Monoclinic PNb2VO10 from first principles

PNb2VO10 was built from TaNb2VO10 (Pm; itself made from Ta2O5 by substitution) by replacing Ta by P.

The geometry is from r2SCAN (VASP, 520 eV cutoff) under symmetry constraints. Single-point runs followed with the hybrid HSE06 (VASP).

Computing times, on virtual CPUs of a shared server
Method | k-points | One run
r2SCAN (VASP) | 7×7×2 | not given
r2SCAN (GPAW) | 7×7×2 | 13 min on 8 CPUs
LAK (VASP) | 7×7×2 | not given
HSE06 (VASP) | 4×4×1 | not given
One run is the wall time to compute the 14-atom cell from scratch, at fixed geometry with those k-points, plus any analysis of its bands, orbitals and charges, which differs between methods.

An atom moved by 1.3 Å as the cell relaxed, so its bonds may not be those that it was built with. The cell's proportions changed by 58% as it relaxed. A machine-learned potential finds that this structure, once disturbed, distorts and gains at least 95 meV per atom. The formation energy's elemental references include orthorhombic P.

Band gap (eV): r2SCAN gives 1.26, HSE06 gives 2.17
Formation energy (eV/atom): r2SCAN gives −2.448
Volume per atom (Å³): r2SCAN gives 13.65
Harmonic-mean hole mass (m_e): r2SCAN gives 4.34

In r2SCAN the gap is indirect; the valence edge is mainly O p; the conduction edge is mainly V d. PBE in the program VASP disagrees on the volume per atom, giving 14.99 Å³. Local-orbital vdW-DF-C09 in the program SIESTA has no result, as its relaxation didn't settle in 14 steps.

At 0 K, the machine-learned potential SevenNet-0 finds it unstable, with imaginary vibration at the zone centre (down to 297i cm⁻¹).

The crystal is monoclinic, Pm (No. 6), with a = 4.863 Å, b = 3.361 Å, c = 11.802 Å, β = 97.9°. Its sites are O 1b (0.184, 1/2, 0.6255), 1b (0.828, 1/2, 0.8945), 1a (0.687, 0, 0.5527), 1a (0.405, 0, 0.9787), 1a (0.530, 0, 0.7698), 1b (0.279, 1/2, 0.0890), 1b (0.720, 1/2, 0.3655), 1a (0.925, 0, 0.0609), 1a (0.219, 0, 0.4381), 1a (0.369, 0, 0.2224); V 1a (0.703, 0, 0.9160); Nb 1a (0.359, 0, 0.6153), 1a (0.548, 0, 0.3791); P 1a (0.245, 0, 0.0926).